Relaxed structures: CsBr

Films of CsBr were cut with (10-10) or (11-20) faces. Each has the bulk's composition, and bare surfaces. The in-plane lattice was held at the bulk's, and all atoms relaxed.

CsBr (P63/mmc), relaxed in HSE06:
{"group": "P6_3/mmc", "cell": {"a": 5.059, "c": 8.891}, "sites": [["Br", "2a", 0, 0, 0], ["Cs", "2c", "1/3", "2/3", 0.25]]}

CsBr (P63/mmc), relaxed in PBEsol:
{"group": "P6_3/mmc", "cell": {"a": 4.946, "c": 8.688}, "sites": [["Br", "2a", 0, 0, 0], ["Cs", "2c", "1/3", "2/3", 0.25]]}

The (10-10) surface of CsBr (P63/mmc), 12.9 Å film, relaxed in HSE06:
12
Lattice="5.0593 0 0 0 8.8909 0 0 0 24.4229" pbc="T T F"
Cs 0 2.223 6.748
Br 2.53 0.069 7.888
Br 2.53 4.377 7.888
Cs 0 6.668 9.182
Cs 2.53 2.223 10.87
Br 0 0 12.211
Br 0 4.445 12.211
Cs 2.53 6.668 13.553
Cs 0 2.223 15.241
Br 2.53 4.514 16.535
Br 2.53 8.822 16.535
Cs 0 6.668 17.675

The (10-10) surface of CsBr (P63/mmc), 12.9 Å film, relaxed in PBEsol:
12
Lattice="4.9462 0 0 0 8.6884 0 0 0 24.4229" pbc="T T F"
Cs 0 2.172 6.836
Br 2.473 0.06 7.983
Br 2.473 4.284 7.983
Cs 0 6.516 9.272
Cs 2.473 2.172 10.887
Br 0 0 12.211
Br 0 4.344 12.211
Cs 2.473 6.516 13.536
Cs 0 2.172 15.151
Br 2.473 4.404 16.44
Br 2.473 8.629 16.44
Cs 0 6.516 17.586

The (10-10) surface of CsBr (P63/mmc), 12.9 Å film, relaxed in r2SCAN:
12
Lattice="5.018 0 0 0 8.8931 0 0 0 24.4229" pbc="T T F"
Cs 0 2.223 6.765
Br 2.509 0.06 7.928
Br 2.509 4.386 7.928
Cs 0 6.67 9.228
Cs 2.509 2.223 10.873
Br 0 0 12.211
Br 0 4.447 12.211
Cs 2.509 6.67 13.549
Cs 0 2.223 15.195
Br 2.509 4.507 16.495
Br 2.509 8.833 16.495
Cs 0 6.67 17.658

The (11-20) surface of CsBr (P63/mmc), 12.4 Å film, relaxed in HSE06:
20
Lattice="8.8909 0 0 0 8.763 0 0 0 22.8925" pbc="T T F"
Cs 6.668 1.751 6.531
Cs 2.223 7.012 6.531
Br 0 4.382 6.574
Br 4.445 4.382 6.574
Br 0 0 8.834
Br 4.445 0 8.834
Cs 2.223 2.899 8.923
Cs 6.668 5.864 8.923
Cs 6.668 1.475 11.446
Br 0 4.382 11.446
Br 4.445 4.382 11.446
Cs 2.223 7.288 11.446
Cs 2.223 2.899 13.97
Cs 6.668 5.864 13.97
Br 0 0 14.058
Br 4.445 0 14.058
Br 0 4.382 16.318
Br 4.445 4.382 16.318
Cs 6.668 1.751 16.361
Cs 2.223 7.012 16.361

The (11-20) surface of CsBr (P63/mmc), 12.4 Å film, relaxed in PBEsol:
20
Lattice="8.6884 0 0 0 8.5671 0 0 0 22.8925" pbc="T T F"
Cs 6.516 1.687 6.623
Cs 2.172 6.88 6.623
Br 0 4.284 6.671
Br 4.344 4.284 6.671
Br 0 0 8.896
Br 4.344 0 8.896
Cs 2.172 2.838 8.986
Cs 6.516 5.729 8.986
Cs 6.516 1.436 11.446
Br 0 4.284 11.446
Br 4.344 4.284 11.446
Cs 2.172 7.131 11.446
Cs 2.172 2.838 13.907
Cs 6.516 5.729 13.907
Br 0 0 13.996
Br 4.344 0 13.996
Br 0 4.284 16.222
Br 4.344 4.284 16.222
Cs 6.516 1.687 16.27
Cs 2.172 6.88 16.27

The (11-20) surface of CsBr (P63/mmc), 12.4 Å film, relaxed in r2SCAN:
20
Lattice="8.8931 0 0 0 8.6915 0 0 0 22.8925" pbc="T T F"
Cs 6.67 1.707 6.548
Cs 2.223 6.984 6.548
Br 0 4.346 6.6
Br 4.447 4.346 6.6
Br 0 0 8.863
Br 4.447 0 8.863
Cs 2.223 2.882 8.95
Cs 6.67 5.81 8.95
Cs 6.67 1.455 11.446
Br 0 4.346 11.446
Br 4.447 4.346 11.446
Cs 2.223 7.236 11.446
Cs 2.223 2.882 13.942
Cs 6.67 5.81 13.942
Br 0 0 14.029
Br 4.447 0 14.029
Cs 6.67 1.707 16.344
Br 0 4.346 16.293
Br 4.447 4.346 16.293
Cs 2.223 6.984 16.344
